Crystal record: Cs2Pt4SeS5 (Cm)

Cs2Pt4SeS5 was modelled from RbPt2Se3 (R-3m) by replacing 83.3% of the Se by S in an ordered pattern, then replacing Rb by Cs.

VASP relaxed the cell in HSE06, with PBE PAW potentials (S, Se, Cs_sv, Pt), a 450 eV cutoff, Gaussian smearing of 0.02 eV, 25% exact exchange screened at 0.2 1/Å, and energies, forces and stresses corrected to twice the k-points along each axis by r2SCAN's change. That geometry also served for G0W0@HSE06 (VASP).

Computing times, on virtual CPUs of a shared Intel Xeon server
Method | k-points | One run
HSE06 (VASP) | 2×2×2 | 5.6 min on 12 CPUs
r2SCAN (VASP) | 5×5×5 | 7.2 min on 4 CPUs
SCAN (VASP) | 5×5×5 | 13 min on 2 CPUs
r2SCANh (VASP) | 2×2×2 | 5.8 min on 6 CPUs
G0W0@HSE06 (VASP) | 2×2×2 | 38 min on 16 CPUs
evGW0@r2SCAN (VASP) | 2×2×2 | 25 min on 16 CPUs
One run is the wall time to compute the 12-atom cell from scratch, at fixed geometry with those k-points, plus any analysis of its bands, orbitals and charges, which differs between methods. Semilocal runs correct the energies, forces and stresses of HSE06 (VASP) and r2SCANh (VASP) for a coarse k-mesh, and a single run's time leaves them out.

The G0W0@HSE06 gap is rough, as its basis and k-mesh aren't fully converged. Spin-orbit coupling is left out of the properties listed below, though the crystal holds Pt. The formation energy's elemental references include the S8 molecule. The HSE06 k-mesh is coarse, which can put its gap about 0.05 eV off.

Property | Method and value
Band gap (eV) | HSE06 gives 2.14, G0W0@HSE06 gives 2.49
Formation energy (eV/atom) | HSE06 gives −0.850
Volume per atom (Å³) | HSE06 gives 26.56
Harmonic-mean electron mass (m_e) | HSE06 gives 0.493

In HSE06 the gap is nearly direct; the valence edge is mainly Pt d and S p; the conduction edge is mainly Pt d and S p. The self-consistent evGW0@r2SCAN in the program VASP gives a band gap of 2.26 eV. PBEsol in the program GPAW disagrees on the band gap, giving 1.15 eV. rVV10 in the program VASP disagrees on the band gap, giving 1.17 eV.

At 0 K, the machine-learned potential PET-OMat-S finds no imaginary vibration at the zone centre.

data_Cs2Pt4SeS5
_symmetry_space_group_name_H-M 'Cm'
_symmetry_Int_Tables_number 8
_cell_length_a 12.453
_cell_length_b 7.108
_cell_length_c 8.426
_cell_angle_alpha 90
_cell_angle_beta 121.3
_cell_angle_gamma 90
loop_
_atom_site_label
_atom_site_fract_x
_atom_site_fract_y
_atom_site_fract_z
S1 0.0318 0.2558 0.8416
S2 0.4695 0.2459 0.1543
S3 0.7729 0 0.8318
Se1 0.2333 0 0.1773
Cs1 0.1871 0 0.5873
Cs2 0.8024 0 0.4199
Pt1 0.9992 0 0.9971
Pt2 0.2515 0.2556 0.9986
Pt3 0.4995 0 0.9974